Relaxed structures: CaRuGa2

One point defect at a time was put into CaRuGa2: Ca vacancy; Ru vacancy. The perfect cell has 32 atoms. Its lattice was held, and the atoms relaxed.

CaRuGa2 (R-3m), relaxed in r2SCAN+rVV10:
{"group": "R-3m", "cell": {"a": 4.185, "c": 15.67}, "sites": [["Ca", "3a", 0, 0, 0], ["Ga", "6c", 0, 0, 0.2082], ["Ru", "3b", 0, 0, 0.5]]}

A neutral Ca vacancy in CaRuGa2 (R-3m), 32-atom cell, relaxed in r2SCAN:
{"group": "R-3m", "cell": {"a": 8.393, "c": 31.581}, "sites": [["Ca", "3b", 0, 0, 0.5], ["Ca", "9d", 0, 0.5, 0.5], ["Ca", "9e", 0, 0.5, 0], ["Ga", "6c", 0, 0, 0.103], ["Ga", "6c", 0, 0, 0.3963], ["Ga", "18h", 0.0106, 0.5053, 0.8968], ["Ga", "18h", 0.0161, 0.5081, 0.6055], ["Ru", "6c", 0, 0, 0.2572], ["Ru", "18h", 0.0054, 0.5027, 0.2461]]}

A neutral Ca vacancy in CaRuGa2 (R-3m), 32-atom cell, relaxed in PBEsol:
{"group": "R-3m", "cell": {"a": 8.366, "c": 30.989}, "sites": [["Ca", "3b", 0, 0, 0.5], ["Ca", "9d", 0, 0.5, 0.5], ["Ca", "9e", 0, 0.5, 0], ["Ga", "6c", 0, 0, 0.1041], ["Ga", "6c", 0, 0, 0.3956], ["Ga", "18h", 0.0118, 0.5059, 0.8964], ["Ga", "18h", 0.0183, 0.5092, 0.6069], ["Ru", "6c", 0, 0, 0.2588], ["Ru", "18h", 0.0051, 0.5025, 0.246]]}

A neutral Ru vacancy in CaRuGa2 (R-3m), 32-atom cell, relaxed in r2SCAN:
{"group": "R-3m", "cell": {"a": 8.393, "c": 31.581}, "sites": [["Ca", "6c", 0, 0, 0.2501], ["Ca", "18h", 0.0088, 0.5044, 0.7488], ["Ga", "6c", 0, 0, 0.147], ["Ga", "6c", 0, 0, 0.3545], ["Ga", "18h", 0.0011, 0.5005, 0.3533], ["Ga", "18h", 0.0036, 0.5018, 0.1481], ["Ru", "3a", 0, 0, 0], ["Ru", "9d", 0, 0.5, 0.5], ["Ru", "9e", 0, 0.5, 0]]}

A neutral Ru vacancy in CaRuGa2 (R-3m), 32-atom cell, relaxed in PBEsol:
{"group": "R-3m", "cell": {"a": 8.366, "c": 30.989}, "sites": [["Ca", "6c", 0, 0, 0.25], ["Ca", "18h", 0.0092, 0.5046, 0.2489], ["Ga", "6c", 0, 0, 0.1446], ["Ga", "6c", 0, 0, 0.3536], ["Ga", "18h", 0.0012, 0.5006, 0.854], ["Ga", "18h", 0.0048, 0.5024, 0.6472], ["Ru", "3b", 0, 0, 0.5], ["Ru", "9d", 0, 0.5, 0.5], ["Ru", "9e", 0, 0.5, 0]]}

A neutral Ru vacancy in CaRuGa2 (R-3m), 32-atom cell, relaxed in r2SCAN+rVV10:
{"group": "R-3m", "cell": {"a": 8.37, "c": 31.34}, "sites": [["Ca", "6c", 0, 0, 0.2501], ["Ca", "18h", 0.0084, 0.5042, 0.2489], ["Ga", "6c", 0, 0, 0.1452], ["Ga", "6c", 0, 0, 0.3532], ["Ga", "18h", 0.0011, 0.5006, 0.8535], ["Ga", "18h", 0.0045, 0.5022, 0.6479], ["Ru", "3b", 0, 0, 0.5], ["Ru", "9d", 0, 0.5, 0.5], ["Ru", "9e", 0, 0.5, 0]]}
